Relaxed structures: Ge2SnTe4

In Ge2SnTe4, every Sn atom was replaced by Ti or Mo. Each began in the structure of Ge2SnTe4, and the atoms and the lattice relaxed within its symmetry.

Ge2SnTe4 (C2/m), relaxed in GAM (VASP):
{"group": "C2/m", "cell": {"a": 16.429, "b": 4.261, "c": 8.057, "beta": 118.31}, "sites": [["Ge", "4i", 0.2459, 0.5, 0.6871], ["Sn", "2a", 0, 0, 0], ["Te", "4i", 0.125, 0.5, 0.9779], ["Te", "4i", 0.1284, 0, 0.4559]]}

Ge2SnTe4 (C2/m), relaxed in LDA (SIESTA):
{"group": "C2/m", "cell": {"a": 15.774, "b": 4.032, "c": 7.02, "beta": 115.8}, "sites": [["Ge", "4i", 0.25, 0.5, 0.7214], ["Sn", "2a", 0, 0, 0], ["Te", "4i", 0.1253, 0, 0.4749], ["Te", "4i", 0.132, 0.5, 0.9549]]}

Ge2TiTe4 (C2/m), relaxed in PBEsol (VASP):
{"group": "C2/m", "cell": {"a": 14.8, "b": 3.957, "c": 7.2, "beta": 117.22}, "sites": [["Ge", "4i", 0.2365, 0.5, 0.7022], ["Te", "4i", 0.1079, 0, 0.4353], ["Te", "4i", 0.1205, 0.5, 0.9605], ["Ti", "2a", 0, 0, 0]]}

Ge2TiTe4 (C2/m), relaxed in GAM (VASP):
{"group": "C2/m", "cell": {"a": 16.182, "b": 4.1, "c": 7.795, "beta": 118.58}, "sites": [["Ge", "4i", 0.2362, 0.5, 0.6863], ["Te", "4i", 0.1064, 0.5, 0.956], ["Te", "4i", 0.1209, 0, 0.4293], ["Ti", "2a", 0, 0, 0]]}

Ge2TiTe4 (C2/m), relaxed in LDA (SIESTA):
{"group": "C2/m", "cell": {"a": 14.624, "b": 3.949, "c": 7.143, "beta": 116.81}, "sites": [["Ge", "4i", 0.2337, 0.5, 0.7002], ["Te", "4i", 0.1032, 0, 0.4333], ["Te", "4i", 0.1221, 0.5, 0.9631], ["Ti", "2a", 0, 0, 0]]}

Ge2MoTe4 (C2/m), unstable to distortion according to a learned potential, relaxed in PBEsol (VASP):
{"group": "C2/m", "cell": {"a": 16.019, "b": 3.505, "c": 7.233, "beta": 115.85}, "sites": [["Ge", "4i", 0.2219, 0, 0.2659], ["Mo", "2a", 0, 0, 0], ["Te", "4i", 0.0971, 0, 0.4177], ["Te", "4i", 0.1172, 0.5, 0.9418]]}

Ge2MoTe4 (C2/m), unstable to distortion according to a learned potential, relaxed in GAM (VASP):
{"group": "C2/m", "cell": {"a": 17.828, "b": 3.62, "c": 8.032, "beta": 116.52}, "sites": [["Ge", "4i", 0.1899, 0, 0.2168], ["Mo", "2a", 0, 0, 0], ["Te", "4i", 0.0931, 0, 0.3848], ["Te", "4i", 0.1018, 0.5, 0.9334]]}

Ge2MoTe4 (C2/m), unstable to distortion according to a learned potential, relaxed in LDA (SIESTA) (doubtful: it relaxed to a cell whose proportions differ from the given one's by over 8%):
{"group": "C2/m", "cell": {"a": 15.564, "b": 3.569, "c": 7.098, "beta": 115.53}, "sites": [["Ge", "4i", 0.2353, 0, 0.2829], ["Mo", "2a", 0, 0, 0], ["Te", "4i", 0.0961, 0, 0.4238], ["Te", "4i", 0.1215, 0.5, 0.9482]]}
